Relaxed structures: InSe

In InSe, every Se atom was replaced by S or Te. Each began in the structure of InSe, and the atoms and the lattice relaxed within its symmetry.

InS (R3m), relaxed in PBE+D3(BJ) (GPAW):
{"group": "R3m", "cell": {"a": 3.871, "c": 23.999}, "sites": [["In", "3a", 0, 0, 0.0019], ["In", "3a", 0, 0, 0.8859], ["S", "3a", 0, 0, 0.1699], ["S", "3a", 0, 0, 0.3846]]}

InS (R3m), held on the lattice of InSe, relaxed in PBE+D3(BJ) (GPAW):
{"group": "R3m", "cell": {"a": 4.025, "c": 24.822}, "sites": [["In", "3a", 0, 0, 0.1129], ["In", "3a", 0, 0, 0.9993], ["S", "3a", 0, 0, 0.6214], ["S", "3a", 0, 0, 0.8242]]}
